Relaxed structures: TiNbCr4

In TiNbCr4, every Cr atom was replaced by V, Mn or Mo. Each began in the structure of TiNbCr4, and the atoms and the lattice relaxed within its symmetry.

TiNbV4 (F-43m), relaxed in LDA (GPAW):
{"group": "F-43m", "cell": {"a": 6.967}, "sites": [["Nb", "4c", 0.25, 0.25, 0.25], ["Ti", "4a", 0, 0, 0], ["V", "16e", 0.1252, 0.1252, 0.6252]]}

TiNbMn4 (F-43m), spin-polarized, relaxed in LDA (GPAW) (doubtful):
{"group": "F-43m", "cell": {"a": 6.627}, "sites": [["Mn", "16e", 0.1255, 0.1255, 0.3745], ["Nb", "4d", 0.25, 0.25, 0.75], ["Ti", "4a", 0, 0, 0]]}

TiNbV4 (F-43m), held on the lattice of TiNbCr4, relaxed in r2SCAN (our DFT code):
{"group": "F-43m", "cell": {"a": 6.867}, "sites": [["Nb", "4c", 0.25, 0.25, 0.25], ["Ti", "4a", 0, 0, 0], ["V", "16e", 0.1253, 0.1253, 0.6253]]}

TiNbV4 (F-43m), held on the lattice of TiNbCr4, relaxed in PBEsol (our DFT code):
{"group": "F-43m", "cell": {"a": 6.823}, "sites": [["Nb", "4c", 0.25, 0.25, 0.25], ["Ti", "4a", 0, 0, 0], ["V", "16e", 0.1253, 0.1253, 0.6253]]}

TiNbV4 (F-43m), held on the lattice of TiNbCr4, relaxed in LDA (GPAW):
{"group": "F-43m", "cell": {"a": 6.759}, "sites": [["Nb", "4d", 0.25, 0.25, 0.75], ["Ti", "4a", 0, 0, 0], ["V", "16e", 0.1252, 0.1252, 0.3748]]}

TiNbV4 (F-43m), held on the lattice of TiNbCr4, relaxed in HSE06 (our DFT code):
{"group": "F-43m", "cell": {"a": 6.82}, "sites": [["Nb", "4d", 0.25, 0.25, 0.75], ["Ti", "4a", 0, 0, 0], ["V", "16e", 0.1254, 0.1254, 0.3746]]}
